Relaxed structures: InGa2AlO6

One point defect at a time was put into InGa2AlO6: Ga vacancy (site 1 of 2); Ga vacancy (site 2 of 2); In vacancy. The perfect cell has 40 atoms. Its lattice was held, and the atoms relaxed.

A neutral Ga vacancy (site 1 of 2) in InGa2AlO6 (R3), 40-atom cell, spin-polarized, relaxed in PBEsol (Quantum ESPRESSO):
{"group": "R3", "cell": {"a": 10.164, "c": 13.457}, "sites": [["Al", "3a", 0, 0, 0.1477], ["Al", "9b", 0.0032, 0.5029, 0.1456], ["Ga", "3a", 0, 0, 0.3585], ["Ga", "9b", 0.0007, 0.4959, 0.3592], ["Ga", "9b", 0.0035, 0.5054, 0.6487], ["In", "3a", 0, 0, 0.8337], ["In", "9b", 0.0002, 0.4977, 0.8672], ["O", "9b", 0.0114, 0.6717, 0.0772], ["O", "9b", 0.0148, 0.1699, 0.081], ["O", "9b", 0.032, 0.3535, 0.5854], ["O", "9b", 0.0405, 0.8348, 0.581], ["O", "9b", 0.1517, 0.1325, 0.2493], ["O", "9b", 0.1526, 0.6812, 0.5763], ["O", "9b", 0.1616, 0.4903, 0.084], ["O", "9b", 0.1644, 0.486, 0.4157]]}

A neutral Ga vacancy (site 2 of 2) in InGa2AlO6 (R3), 40-atom cell, spin-polarized, relaxed in PBEsol (Quantum ESPRESSO):
{"group": "R3", "cell": {"a": 10.164, "c": 13.457}, "sites": [["Al", "3a", 0, 0, 0.156], ["Al", "9b", 0.1683, 0.831, 0.4811], ["Ga", "3a", 0, 0, 0.6485], ["Ga", "9b", 0.1671, 0.3345, 0.6913], ["Ga", "9b", 0.1691, 0.8265, 0.9823], ["In", "3a", 0, 0, 0.8687], ["In", "9b", 0.166, 0.3361, 0.2], ["O", "9b", 0.0003, 0.6795, 0.4107], ["O", "9b", 0.0103, 0.1652, 0.0798], ["O", "9b", 0.0363, 0.8546, 0.579], ["O", "9b", 0.0369, 0.3558, 0.5832], ["O", "9b", 0.1338, 0.4614, 0.0811], ["O", "9b", 0.1459, 0.6803, 0.5817], ["O", "9b", 0.1568, 0.1372, 0.2396], ["O", "9b", 0.1598, 0.0075, 0.7466]]}
